Relaxed structures: MgSnN2

Films of MgSnN2 with (11-20) faces were cut to different thicknesses. Each has the bulk's composition, and bare surfaces. The in-plane lattice was held at the bulk's, and all atoms relaxed.

The (11-20) surface of MgSnN2 (P3m1), 3.4 Å film, relaxed in PBEsol (VASP):
8
Lattice="5.5432 0 0 0 5.9235 0 0 0 14.71" pbc="T T F"
N 0.738 2.94 6.438
N 3.58 4.951 6.613
Sn 2.631 3.194 6.796
Mg 5.523 4.711 6.871
Mg 5.523 1.75 7.839
Sn 2.631 0.232 7.914
N 3.58 1.989 8.097
N 0.738 5.901 8.272

The (11-20) surface of MgSnN2 (P3m1), 5.1 Å film, relaxed in PBEsol (VASP):
12
Lattice="5.5432 0 0 0 5.9235 0 0 0 16.42" pbc="T T F"
N 0.7 2.933 6.465
N 3.526 4.944 6.525
Sn 2.638 3.136 6.592
Mg 5.535 4.822 6.653
Sn 2.75 0 8.21
Mg 0.097 1.916 8.21
N 3.503 1.975 8.21
N 0.724 5.902 8.21
Sn 2.638 3.136 9.828
Mg 5.535 4.822 9.767
N 3.526 4.944 9.895
N 0.7 2.933 9.955

The (11-20) surface of MgSnN2 (P3m1), 6.8 Å film, relaxed in PBEsol (VASP):
16
Lattice="5.5432 0 0 0 5.9235 0 0 0 18.13" pbc="T T F"
N 0.692 2.94 6.432
Sn 2.62 3.126 6.629
N 3.542 4.921 6.587
Mg 5.536 4.81 6.711
Sn 2.718 0.021 8.16
Mg 0.089 1.946 8.165
N 3.497 1.985 8.184
N 0.708 5.919 8.232
N 0.708 2.957 9.898
N 3.497 4.947 9.946
Sn 2.718 2.983 9.97
Mg 0.089 4.908 9.965
Mg 5.536 1.848 11.419
Sn 2.62 0.165 11.501
N 3.542 1.959 11.543
N 0.692 5.902 11.698
